Relaxed structures: KMgP

Superlattices of KMgP and KMgSb were built with (100) interfaces. Each has n planes of P and then n of Sb, and n was varied. Each stands free: its atoms and lattice relaxed, so the two kinds of layer share one in-plane lattice. The two pure crystals are given unstrained, in the same structure.

KMgP (P4/nmm), relaxed in r2SCAN+rVV10 (VASP):
{"group": "P4/nmm", "origin": 2, "cell": {"a": 4.427, "c": 7.514}, "sites": [["K", "2c", 0.25, 0.25, 0.6387], ["Mg", "2a", 0.25, 0.75, 0], ["P", "2c", 0.25, 0.25, 0.1862]]}

KMgP (P4/nmm), relaxed in AM05 (SIESTA):
{"group": "P4/nmm", "origin": 2, "cell": {"a": 4.451, "c": 7.567}, "sites": [["K", "2c", 0.25, 0.25, 0.6431], ["Mg", "2a", 0.25, 0.75, 0], ["P", "2c", 0.25, 0.25, 0.1898]]}

K2Mg2SbP (P4mm), 1 + 1 superlattice, relaxed in r2SCAN (VASP):
{"group": "P4mm", "cell": {"a": 4.626, "c": 7.955}, "sites": [["K", "1a", 0, 0, 0.3501], ["K", "1b", 0.5, 0.5, 0.6359], ["Mg", "2c", 0, 0.5, 0.0141], ["P", "1b", 0.5, 0.5, 0.1847], ["Sb", "1a", 0, 0, 0.8012]]}

K2Mg2SbP (P4mm), 1 + 1 superlattice, relaxed in PBEsol (VASP):
{"group": "P4mm", "cell": {"a": 4.598, "c": 7.912}, "sites": [["K", "1a", 0, 0, 0.3494], ["K", "1b", 0.5, 0.5, 0.6372], ["Mg", "2c", 0, 0.5, 0.014], ["P", "1b", 0.5, 0.5, 0.1875], ["Sb", "1a", 0, 0, 0.7978]]}

K2Mg2SbP (P4mm), 1 + 1 superlattice, relaxed in r2SCAN+rVV10 (VASP):
{"group": "P4mm", "cell": {"a": 4.609, "c": 7.898}, "sites": [["K", "1a", 0, 0, 0.3509], ["K", "1b", 0.5, 0.5, 0.6339], ["Mg", "2c", 0, 0.5, 0.0144], ["P", "1b", 0.5, 0.5, 0.1867], ["Sb", "1a", 0, 0, 0.7998]]}

K2Mg2SbP (P4mm), 1 + 1 superlattice, relaxed in AM05 (SIESTA):
{"group": "P4mm", "cell": {"a": 4.621, "c": 7.985}, "sites": [["K", "1a", 0, 0, 0.3469], ["K", "1b", 0.5, 0.5, 0.6396], ["Mg", "2c", 0, 0.5, 0.0137], ["P", "1b", 0.5, 0.5, 0.1895], ["Sb", "1a", 0, 0, 0.7967]]}

K2Mg2SbP (P21/m), 2 + 2 superlattice, relaxed in PBEsol (VASP):
{"group": "P2_1/m", "cell": {"a": 7.94, "b": 4.598, "c": 9.198, "beta": 90.21}, "sites": [["K", "2e", 0.3462, 0.25, 0.363], ["K", "2e", 0.358, 0.25, 0.8875], ["Mg", "2e", 0.0036, 0.25, 0.1153], ["Mg", "2e", 0.0045, 0.75, 0.3634], ["P", "2e", 0.178, 0.75, 0.122], ["Sb", "2e", 0.2101, 0.75, 0.6276]]}

K2Mg2SbP (P21/m), 2 + 2 superlattice, relaxed in AM05 (SIESTA):
{"group": "P2_1/m", "cell": {"a": 8.039, "b": 4.617, "c": 9.238, "beta": 90.21}, "sites": [["K", "2e", 0.3445, 0.25, 0.3622], ["K", "2e", 0.3523, 0.25, 0.8885], ["Mg", "2e", 0.003, 0.25, 0.1161], ["Mg", "2e", 0.0041, 0.75, 0.3644], ["P", "2e", 0.1788, 0.75, 0.1223], ["Sb", "2e", 0.2114, 0.75, 0.6273]]}

KMgSb (P4/nmm), relaxed in AM05 (SIESTA):
{"group": "P4/nmm", "origin": 2, "cell": {"a": 4.797, "c": 8.307}, "sites": [["K", "2c", 0.25, 0.25, 0.6513], ["Mg", "2a", 0.25, 0.75, 0], ["Sb", "2c", 0.25, 0.25, 0.204]]}
